Relaxed structures: Rb2GeF2Cl4

In Rb2GeF2Cl4, every Ge atom was replaced by Si or Sn. Each began in the structure of Rb2GeF2Cl4, and the atoms and the lattice relaxed within its symmetry.

Rb2GeF2Cl4 (C2/m), relaxed in PBEsol (our DFT code):
{"group": "C2/m", "cell": {"a": 11.601, "b": 6.918, "c": 6.939, "beta": 125.82}, "sites": [["Cl", "8j", 0.0251, 0.2353, 0.2572], ["F", "4i", 0.1903, 0, 0.1433], ["Ge", "2a", 0, 0, 0], ["Rb", "4i", 0.249, 0, 0.7846]]}

Rb2GeF2Cl4 (C2/m), relaxed in r2SCAN (our DFT code):
{"group": "C2/m", "cell": {"a": 11.674, "b": 6.955, "c": 6.985, "beta": 126.23}, "sites": [["Cl", "8j", 0.0255, 0.2344, 0.2567], ["F", "4i", 0.1885, 0, 0.1436], ["Ge", "2a", 0, 0, 0], ["Rb", "4i", 0.2492, 0, 0.787]]}

Rb2GeF2Cl4 (C2/m), relaxed in BEEF-vdW (VASP):
{"group": "C2/m", "cell": {"a": 12.024, "b": 7.083, "c": 7.127, "beta": 126.17}, "sites": [["Cl", "8j", 0.024, 0.2331, 0.254], ["F", "4i", 0.1885, 0, 0.1467], ["Ge", "2a", 0, 0, 0], ["Rb", "4i", 0.2495, 0, 0.7846]]}

Rb2GeF2Cl4 (C2/m), relaxed in r2SCAN+SOC (our DFT code):
{"group": "C2/m", "cell": {"a": 11.673, "b": 6.956, "c": 6.986, "beta": 126.23}, "sites": [["Cl", "8j", 0.0254, 0.2344, 0.2566], ["F", "4i", 0.1885, 0, 0.1437], ["Ge", "2a", 0, 0, 0], ["Rb", "4i", 0.2492, 0, 0.787]]}

Rb2GeF2Cl4 (C2/m), relaxed in r2SCAN0 (our DFT code):
{"group": "C2/m", "cell": {"a": 11.645, "b": 6.941, "c": 6.964, "beta": 126.13}, "sites": [["Cl", "8j", 0.0261, 0.233, 0.2558], ["F", "4i", 0.1865, 0, 0.1404], ["Ge", "2a", 0, 0, 0], ["Rb", "4i", 0.2492, 0, 0.7876]]}

Rb2GeF2Cl4 (C2/m), relaxed in AM05 (SIESTA):
{"group": "C2/m", "cell": {"a": 11.661, "b": 6.895, "c": 6.887, "beta": 125.69}, "sites": [["Cl", "8j", 0.0243, 0.2385, 0.2608], ["F", "4i", 0.1921, 0, 0.1474], ["Ge", "2a", 0, 0, 0], ["Rb", "4i", 0.249, 0, 0.7851]]}

Rb2SiF2Cl4 (C2/m), relaxed in PBEsol (our DFT code):
{"group": "C2/m", "cell": {"a": 11.443, "b": 6.949, "c": 6.921, "beta": 126.3}, "sites": [["Cl", "8j", 0.0195, 0.2284, 0.2471], ["F", "4i", 0.1788, 0, 0.145], ["Rb", "4i", 0.2497, 0, 0.778], ["Si", "2a", 0, 0, 0]]}

Rb2SiF2Cl4 (C2/m), relaxed in BEEF-vdW (VASP):
{"group": "C2/m", "cell": {"a": 11.829, "b": 7.09, "c": 7.09, "beta": 126.47}, "sites": [["Cl", "8j", 0.0182, 0.2263, 0.2433], ["F", "4i", 0.1759, 0, 0.1466], ["Rb", "4i", 0.2499, 0, 0.7775], ["Si", "2a", 0, 0, 0]]}

Rb2SiF2Cl4 (C2/m), relaxed in r2SCAN+SOC (our DFT code):
{"group": "C2/m", "cell": {"a": 11.529, "b": 6.982, "c": 6.965, "beta": 126.54}, "sites": [["Cl", "8j", 0.0206, 0.2281, 0.2475], ["F", "4i", 0.1765, 0, 0.143], ["Rb", "4i", 0.2497, 0, 0.7808], ["Si", "2a", 0, 0, 0]]}

Rb2SiF2Cl4 (C2/m), relaxed in r2SCAN0 (our DFT code):
{"group": "C2/m", "cell": {"a": 11.498, "b": 6.97, "c": 6.948, "beta": 126.5}, "sites": [["Cl", "8j", 0.0209, 0.2269, 0.2467], ["F", "4i", 0.1753, 0, 0.1411], ["Rb", "4i", 0.2499, 0, 0.7816], ["Si", "2a", 0, 0, 0]]}

Rb2SiF2Cl4 (C2/m), relaxed in AM05 (SIESTA):
{"group": "C2/m", "cell": {"a": 11.504, "b": 6.885, "c": 6.842, "beta": 125.67}, "sites": [["Cl", "8j", 0.0223, 0.231, 0.2524], ["F", "4i", 0.1798, 0, 0.1406], ["Rb", "4i", 0.2491, 0, 0.7829], ["Si", "2a", 0, 0, 0]]}

Rb2SnF2Cl4 (C2/m), unstable to distortion according to a learned potential, relaxed in PBEsol (our DFT code):
{"group": "C2/m", "cell": {"a": 11.862, "b": 7.052, "c": 7.091, "beta": 126.33}, "sites": [["Cl", "8j", 0.0332, 0.244, 0.2724], ["F", "4i", 0.2032, 0, 0.1382], ["Rb", "4i", 0.2495, 0, 0.79], ["Sn", "2a", 0, 0, 0]]}

Rb2SnF2Cl4 (C2/m), unstable to distortion according to a learned potential, relaxed in r2SCAN (our DFT code):
{"group": "C2/m", "cell": {"a": 11.9, "b": 7.088, "c": 7.14, "beta": 126.83}, "sites": [["Cl", "8j", 0.0326, 0.243, 0.7941], ["F", "4i", 0.2029, 0, 0.2634], ["Rb", "4i", 0.2499, 0, 0.7066], ["Sn", "2a", 0, 0, 0]]}

Rb2SnF2Cl4 (C2/m), unstable to distortion according to a learned potential, relaxed in BEEF-vdW (VASP):
{"group": "C2/m", "cell": {"a": 12.194, "b": 7.223, "c": 7.284, "beta": 126.23}, "sites": [["Cl", "8j", 0.0318, 0.2413, 0.7946], ["F", "4i", 0.202, 0, 0.2596], ["Rb", "4i", 0.2498, 0.5, 0.2913], ["Sn", "2a", 0, 0, 0]]}

Rb2SnF2Cl4 (C2/m), unstable to distortion according to a learned potential, relaxed in r2SCAN+SOC (our DFT code):
{"group": "C2/m", "cell": {"a": 11.9, "b": 7.087, "c": 7.141, "beta": 126.83}, "sites": [["Cl", "8j", 0.0327, 0.243, 0.7942], ["F", "4i", 0.2028, 0, 0.2633], ["Rb", "4i", 0.2497, 0, 0.7065], ["Sn", "2a", 0, 0, 0]]}

Rb2SnF2Cl4 (C2/m), unstable to distortion according to a learned potential, relaxed in r2SCAN0 (our DFT code):
{"group": "C2/m", "cell": {"a": 11.897, "b": 7.071, "c": 7.117, "beta": 126.73}, "sites": [["Cl", "8j", 0.0335, 0.2418, 0.2705], ["F", "4i", 0.2005, 0, 0.1381], ["Rb", "4i", 0.2498, 0, 0.7934], ["Sn", "2a", 0, 0, 0]]}

Rb2SnF2Cl4 (C2/m), unstable to distortion according to a learned potential, relaxed in AM05 (SIESTA):
{"group": "C2/m", "cell": {"a": 11.831, "b": 7.034, "c": 7.029, "beta": 126.13}, "sites": [["Cl", "8j", 0.0317, 0.2475, 0.7871], ["F", "4i", 0.2063, 0, 0.2661], ["Rb", "4i", 0.2496, 0.5, 0.2906], ["Sn", "2a", 0, 0, 0]]}

Rb2SnF2Cl4 (C2/m), held on the lattice of Rb2GeF2Cl4, relaxed in HSE06 (our DFT code):
{"group": "C2/m", "cell": {"a": 11.792, "b": 7.095, "c": 7.078, "beta": 125.49}, "sites": [["Cl", "8j", 0.0305, 0.2416, 0.2692], ["F", "4i", 0.2014, 0, 0.1376], ["Rb", "4i", 0.2498, 0, 0.7872], ["Sn", "2a", 0, 0, 0]]}

Rb2SnF2Cl4 (C2/m), held on the lattice of Rb2GeF2Cl4, relaxed in PBEsol (our DFT code):
{"group": "C2/m", "cell": {"a": 11.601, "b": 6.918, "c": 6.939, "beta": 125.82}, "sites": [["Cl", "8j", 0.029, 0.2479, 0.2738], ["F", "4i", 0.2078, 0, 0.1484], ["Rb", "4i", 0.2496, 0, 0.7871], ["Sn", "2a", 0, 0, 0]]}

Rb2SnF2Cl4 (C2/m), held on the lattice of Rb2GeF2Cl4, relaxed in r2SCAN (our DFT code):
{"group": "C2/m", "cell": {"a": 11.672, "b": 6.955, "c": 6.985, "beta": 126.22}, "sites": [["Cl", "8j", 0.0291, 0.2467, 0.2729], ["F", "4i", 0.2065, 0, 0.1499], ["Rb", "4i", 0.2499, 0, 0.7895], ["Sn", "2a", 0, 0, 0]]}

Rb2SnF2Cl4 (C2/m), held on the lattice of Rb2GeF2Cl4, relaxed in BEEF-vdW (VASP):
{"group": "C2/m", "cell": {"a": 12.026, "b": 7.083, "c": 7.13, "beta": 126.18}, "sites": [["Cl", "8j", 0.0284, 0.2451, 0.2705], ["F", "4i", 0.2059, 0, 0.1523], ["Rb", "4i", 0.2499, 0.5, 0.2123], ["Sn", "2a", 0, 0, 0]]}

Rb2SnF2Cl4 (C2/m), held on the lattice of Rb2GeF2Cl4, relaxed in r2SCAN+SOC (our DFT code):
{"group": "C2/m", "cell": {"a": 11.674, "b": 6.956, "c": 6.985, "beta": 126.22}, "sites": [["Cl", "8j", 0.0291, 0.2467, 0.2729], ["F", "4i", 0.2064, 0, 0.1498], ["Rb", "4i", 0.2499, 0, 0.7896], ["Sn", "2a", 0, 0, 0]]}

Rb2SnF2Cl4 (C2/m), held on the lattice of Rb2GeF2Cl4, relaxed in r2SCAN0 (our DFT code):
{"group": "C2/m", "cell": {"a": 11.647, "b": 6.942, "c": 6.964, "beta": 126.13}, "sites": [["Cl", "8j", 0.0297, 0.2454, 0.2722], ["F", "4i", 0.2045, 0, 0.1464], ["Rb", "4i", 0.2499, 0, 0.7901], ["Sn", "2a", 0, 0, 0]]}

Rb2SnF2Cl4 (C2/m), held on the lattice of Rb2GeF2Cl4, relaxed in AM05 (SIESTA):
{"group": "C2/m", "cell": {"a": 11.658, "b": 6.894, "c": 6.887, "beta": 125.65}, "sites": [["Cl", "8j", 0.0277, 0.2513, 0.2772], ["F", "4i", 0.2096, 0, 0.1533], ["Rb", "4i", 0.2498, 0, 0.7867], ["Sn", "2a", 0, 0, 0]]}
